Relaxed structures: GaInAl2N4

In GaInAl2N4, every Al atom was replaced by B or Y. Each began in the structure of GaInAl2N4, and the atoms and the lattice relaxed within its symmetry.

GaInY2N4 (P2/m), unstable to distortion according to a learned potential, relaxed in LDA (SIESTA):
{"group": "P2/m", "cell": {"a": 5.506, "b": 3.344, "c": 5.767, "beta": 110.07}, "sites": [["Ga", "1a", 0, 0, 0], ["In", "1f", 0, 0.5, 0.5], ["N", "2m", 0.2408, 0, 0.7568], ["N", "2n", 0.2382, 0.5, 0.2399], ["Y", "1e", 0.5, 0.5, 0], ["Y", "1g", 0.5, 0, 0.5]]}
